Relaxed structures: GeO2

One point defect at a time was put into GeO2: O vacancy; Ge vacancy; F interstitial. The perfect cell has 27 atoms. Its lattice was held, and the atoms relaxed.

A neutral F interstitial in GeO2 (P3221), 27-atom cell, spin-polarized, relaxed in PBEsol (GPAW):
28
Lattice="4.9804 0 5.7165 -2.4902 4.3132 5.7165 -2.4902 -4.3132 5.7165" pbc="T T T"
F 0.802 0.612 3.557
Ge -1.211 2.074 4.878
O 3.327 0.278 5.272
O -1.577 0.407 5.32
O 1.224 -1.386 6.117
O -1.523 3.153 6.247
Ge -2.645 -0.07 6.673
Ge 2.294 -0.09 6.661
O -1.129 -2.764 6.988
O 1.225 1.241 7.131
O 3.241 -0.466 8.11
O -1.741 -0.437 8.14
Ge -3.566 2.262 8.527
Ge 1.386 2.298 8.539
Ge -1.125 -2.045 8.639
O -1.856 2.373 8.966
O 3.072 2.557 9.042
O 0.576 -1.795 9.077
O 3.109 -2.738 9.953
O 0.627 1.595 9.981
O -1.929 -1.879 10.364
Ge 1.44 -2.458 10.467
Ge -1.06 1.844 10.451
O -1.666 0.281 11.051
O 1.278 -1.378 11.859
Ge -2.778 0.033 12.427
O 1.219 1.248 12.805
O -1.768 -0.439 13.807
